Relaxed structures: Zn3CSe

In Zn3CSe, every Se atom was replaced by S or Te. Each began in the structure of Zn3CSe, and the atoms and the lattice relaxed within its symmetry.

Zn3CSe (Pmmm), unstable to distortion according to a learned potential, relaxed in LDA (VASP):
{"group": "Pmmm", "cell": {"a": 3.431, "b": 3.789, "c": 5.854}, "sites": [["C", "1a", 0, 0, 0], ["Se", "1h", 0.5, 0.5, 0.5], ["Zn", "1e", 0, 0.5, 0], ["Zn", "2s", 0.5, 0, 0.2227]]}

Zn3CTe (Pmmm), held on the lattice of Zn3CSe, relaxed in LDA (VASP):
{"group": "Pmmm", "cell": {"a": 3.431, "b": 3.789, "c": 5.855}, "sites": [["C", "1a", 0, 0, 0], ["Te", "1h", 0.5, 0.5, 0.5], ["Zn", "1e", 0, 0.5, 0], ["Zn", "2s", 0.5, 0, 0.2079]]}
